Relaxed structures: Fe4PtPd3

In Fe4PtPd3, every Pd atom was replaced by Mn, Co or Ni. Each began in the structure of Fe4PtPd3, and the atoms and the lattice relaxed within its symmetry.

Fe4PtNi3 (C2/m), spin-polarized, relaxed in PBEsol (VASP):
{"group": "C2/m", "cell": {"a": 8.048, "b": 3.568, "c": 7.127, "beta": 116.23}, "sites": [["Fe", "4i", 0.2453, 0.5, 0.3651], ["Fe", "4i", 0.2464, 0, 0.1177], ["Ni", "2b", 0, 0.5, 0], ["Ni", "4i", 0.0002, 0, 0.7589], ["Pt", "2d", 0, 0.5, 0.5]]}

Fe4PtMn3 (C2/m), held on the lattice of Fe4PtPd3, spin-polarized, relaxed in PBEsol (VASP):
{"group": "C2/m", "cell": {"a": 8.314, "b": 3.783, "c": 7.554, "beta": 117.01}, "sites": [["Fe", "4i", 0.2446, 0.5, 0.3705], ["Fe", "4i", 0.2448, 0, 0.1199], ["Mn", "2b", 0, 0.5, 0], ["Mn", "4i", 0.0042, 0, 0.7527], ["Pt", "2d", 0, 0.5, 0.5]]}
